Relaxed structures: PtCuAl

The outermost plane of Cu on both faces of a (110) film of PtCuAl was replaced by Co, Ni or Ag. The film has 12 atoms in its cell. They relaxed, at the in-plane lattice that an earlier step gave it.

A (110) film of PtCuAl, about 8 Å thick, relaxed in PBEsol (our DFT code):
12
Lattice="5.7957 0 0 0 4.0982 0 0 0 19.1473" pbc="T T F"
Cu 4.358 0 6.51
Pt 2.936 2.049 6.473
Al 1.675 0 6.88
Cu 1.377 2.049 8.501
Al 4.25 2.049 8.536
Pt 5.689 0 8.57
Al 1.352 0 10.612
Cu 4.275 0 10.646
Pt 2.791 2.049 10.577
Al 4.573 2.049 12.267
Cu 1.46 2.049 12.637
Pt 0.039 0 12.675

A (110) film of PtCuAl, about 8 Å thick, relaxed in r2SCAN (VASP):
12
Lattice="5.7957 0 0 0 4.0982 0 0 0 19.1473" pbc="T T F"
Cu 4.381 0 6.458
Pt 2.937 2.049 6.469
Al 1.666 0 6.847
Pt 5.683 0 8.545
Cu 1.384 2.049 8.51
Al 4.234 2.049 8.545
Al 1.337 0 10.603
Cu 4.282 0 10.637
Pt 2.785 2.049 10.602
Al 4.564 2.049 12.301
Pt 0.039 0 12.679
Cu 1.483 2.049 12.69

A (110) film of PtCuAl, about 8 Å thick, with Co for the outermost Cu, spin-polarized, relaxed in PBEsol (our DFT code):
12
Lattice="5.7957 0 0 0 4.0982 0 0 0 19.2029" pbc="T T F"
Pt 3.029 2.049 6.529
Co 4.227 0 6.598
Al 1.688 0 6.886
Pt 5.681 0 8.512
Cu 1.406 2.049 8.553
Al 4.254 2.049 8.648
Al 1.357 0 10.555
Cu 4.304 0 10.65
Pt 2.783 2.049 10.691
Al 4.586 2.049 12.317
Co 1.329 2.049 12.605
Pt 0.131 0 12.674

A (110) film of PtCuAl, about 8 Å thick, with Co for the outermost Cu, spin-polarized, relaxed in r2SCAN (VASP):
12
Lattice="5.7957 0 0 0 4.0982 0 0 0 19.2029" pbc="T T F"
Co 4.4 0 6.422
Pt 2.987 2.049 6.521
Al 1.663 0 6.845
Pt 5.646 0 8.51
Cu 1.379 2.049 8.55
Al 4.21 2.049 8.648
Al 1.312 0 10.555
Cu 4.277 0 10.652
Pt 2.748 2.049 10.693
Al 4.561 2.049 12.358
Pt 0.089 0 12.682
Co 1.502 2.049 12.781

A (110) film of PtCuAl, about 8 Å thick, with Ni for the outermost Cu, relaxed in PBEsol (our DFT code):
12
Lattice="5.7957 0 0 0 4.0982 0 0 0 19.2029" pbc="T T F"
Pt 2.956 2.049 6.502
Ni 4.233 0 6.706
Al 1.674 0 6.871
Cu 1.407 2.049 8.538
Al 4.28 2.049 8.549
Pt 5.735 0 8.583
Pt 2.837 2.049 10.62
Al 1.383 0 10.654
Cu 4.305 0 10.665
Al 4.572 2.049 12.332
Ni 1.335 2.049 12.497
Pt 0.058 0 12.701

A (110) film of PtCuAl, about 8 Å thick, with Ni for the outermost Cu, relaxed in r2SCAN (VASP):
12
Lattice="5.7957 0 0 0 4.0982 0 0 0 19.2029" pbc="T T F"
Pt 2.948 2.049 6.497
Ni 4.255 0 6.662
Al 1.659 0 6.831
Cu 1.412 2.049 8.542
Al 4.276 2.049 8.543
Pt 5.735 0 8.569
Pt 2.837 2.049 10.633
Al 1.378 0 10.66
Cu 4.309 0 10.66
Al 4.557 2.049 12.372
Ni 1.358 2.049 12.541
Pt 0.051 0 12.706

A (110) film of PtCuAl, about 8 Å thick, with Ag for the outermost Cu, relaxed in PBEsol (our DFT code):
12
Lattice="5.7957 0 0 0 4.0982 0 0 0 19.2029" pbc="T T F"
Ag 4.609 0 5.837
Pt 3.067 2.049 6.725
Al 1.776 0 7.012
Pt 5.471 0 8.367
Cu 1.254 2.049 8.579
Al 4.108 2.049 8.908
Al 1.21 0 10.295
Cu 4.152 0 10.624
Pt 2.573 2.049 10.836
Al 4.674 2.049 12.191
Pt 0.169 0 12.478
Ag 1.711 2.049 13.365

A (110) film of PtCuAl, about 8 Å thick, with Ag for the outermost Cu, relaxed in r2SCAN (VASP):
12
Lattice="5.7957 0 0 0 4.0982 0 0 0 19.2029" pbc="T T F"
Ag 4.658 0 5.877
Pt 3.006 2.049 6.632
Al 1.72 0 6.941
Pt 5.518 0 8.433
Cu 1.279 2.049 8.559
Al 4.103 2.049 8.803
Al 1.206 0 10.4
Cu 4.177 0 10.644
Pt 2.62 2.049 10.769
Al 4.618 2.049 12.262
Pt 0.109 0 12.571
Ag 1.76 2.049 13.326
